Relaxed structures: MnWSi2

Films of MnWSi2 with (010) faces were cut to different thicknesses. Each has the bulk's composition, and bare surfaces. Indices refer to the conventional cell of the ordered crystal (Amm2). The in-plane lattice was held at the bulk's, and all atoms relaxed.

The (010) surface of MnWSi2 (Amm2), 4.5 Å film, relaxed in PBEsol (GPAW) (doubtful):
12
Lattice="8.6623 0 0 0 3.9712 0 0 0 16.0096" pbc="T T F"
Si 8.078 0 6.135
Si 0.68 1.986 6.292
W 5.798 0 6.838
Mn 2.824 1.986 7.02
W 1.096 0 8.005
Si 3.526 0 8.005
Si 5.025 1.986 8.005
Mn 7.566 1.986 8.005
Mn 2.824 1.986 8.989
W 5.798 0 9.172
Si 0.68 1.986 9.718
Si 8.078 0 9.875

The (010) surface of MnWSi2 (Amm2), 6.0 Å film, relaxed in PBEsol (GPAW) (doubtful):
16
Lattice="8.6623 0 0 0 3.9712 0 0 0 17.5144" pbc="T T F"
Si 0.796 1.986 6.385
Si 7.88 0 6.505
W 5.505 0 6.577
Mn 3.044 1.986 6.891
W 1.208 0 7.981
Si 3.558 0 8.038
Si 5.138 1.986 7.987
Mn 7.52 1.986 8.052
W 5.539 0 9.533
Si 7.89 0 9.476
Si 0.807 1.986 9.527
Mn 3.189 1.986 9.463
Mn 7.375 1.986 10.623
W 1.174 0 10.937
Si 3.548 0 11.009
Si 5.127 1.986 11.129

The (010) surface of MnWSi2 (Amm2), 7.5 Å film, relaxed in PBEsol (GPAW) (doubtful):
20
Lattice="8.6623 0 0 0 3.9712 0 0 0 19.0191" pbc="T T F"
Si 0.762 1.986 6.425
Si 7.883 0 6.531
W 5.51 0 6.572
Mn 3.021 1.986 6.908
W 1.198 0 8.007
Si 3.559 0 8.038
Si 5.124 1.986 7.967
Mn 7.497 1.986 8.119
W 5.585 0 9.51
Si 7.912 0 9.51
Si 0.79 1.986 9.51
Mn 3.229 1.986 9.51
Mn 7.497 1.986 10.9
W 1.198 0 11.012
Si 3.559 0 10.981
Si 5.124 1.986 11.052
Mn 3.021 1.986 12.111
W 5.51 0 12.447
Si 7.883 0 12.488
Si 0.762 1.986 12.594

The (010) surface of MnWSi2 (Amm2), 9.0 Å film, relaxed in PBEsol (GPAW) (doubtful):
24
Lattice="8.6623 0 0 0 3.9712 0 0 0 20.5239" pbc="T T F"
Si 0.744 1.986 6.382
Si 7.856 0 6.501
W 5.49 0 6.605
Mn 2.986 1.986 6.94
W 1.193 0 7.948
Si 5.109 1.986 7.997
Si 3.548 0 8.089
Mn 7.492 1.986 8.109
W 5.582 0 9.54
Si 7.927 0 9.491
Si 0.805 1.986 9.468
Mn 3.241 1.986 9.597
Mn 7.572 1.986 10.927
W 1.251 0 10.984
Si 3.596 0 11.033
Si 5.136 1.986 11.056
Si 7.879 0 12.435
Mn 3.161 1.986 12.414
Si 0.778 1.986 12.527
W 5.524 0 12.576
Mn 7.318 1.986 13.583
W 1.159 0 13.919
Si 3.525 0 14.023
Si 5.075 1.986 14.142
